Relaxed structures: Ti2Ag

In Ti2Ag, every Ti atom was replaced by Zr, Nb or Hf. Each began in the structure of Ti2Ag, and the atoms and the lattice relaxed within its symmetry.

Zr2Ag (Cmmm), relaxed in PBEsol (our DFT code):
{"group": "Cmmm", "cell": {"a": 4.258, "b": 13.136, "c": 4.297}, "sites": [["Ag", "4i", 0, 0.1736, 0], ["Zr", "2b", 0, 0.5, 0], ["Zr", "2d", 0, 0, 0.5], ["Zr", "4j", 0, 0.3301, 0.5]]}

Nb2Ag (Cmmm), relaxed in PBEsol (our DFT code):
{"group": "Cmmm", "cell": {"a": 4.388, "b": 10.371, "c": 4.537}, "sites": [["Ag", "4i", 0, 0.3272, 0], ["Nb", "2a", 0, 0, 0], ["Nb", "2c", 0, 0.5, 0.5], ["Nb", "4j", 0, 0.1574, 0.5]]}

Hf2Ag (Cmmm), relaxed in r2SCAN (VASP):
{"group": "Cmmm", "cell": {"a": 4.274, "b": 13.013, "c": 4.33}, "sites": [["Ag", "4i", 0, 0.3284, 0], ["Hf", "2a", 0, 0, 0], ["Hf", "2c", 0, 0.5, 0.5], ["Hf", "4j", 0, 0.1685, 0.5]]}

Hf2Ag (Cmmm), relaxed in HSE06 (our DFT code):
{"group": "Cmmm", "cell": {"a": 4.328, "b": 13.131, "c": 4.349}, "sites": [["Ag", "4i", 0, 0.3282, 0], ["Hf", "2a", 0, 0, 0], ["Hf", "2c", 0, 0.5, 0.5], ["Hf", "4j", 0, 0.1676, 0.5]]}

Zr2Ag (Cmmm), held on the lattice of Ti2Ag, relaxed in PBEsol (our DFT code):
{"group": "Cmmm", "cell": {"a": 3.97, "b": 12.024, "c": 4.135}, "sites": [["Ag", "4i", 0, 0.3261, 0], ["Zr", "2a", 0, 0, 0], ["Zr", "2c", 0, 0.5, 0.5], ["Zr", "4j", 0, 0.169, 0.5]]}
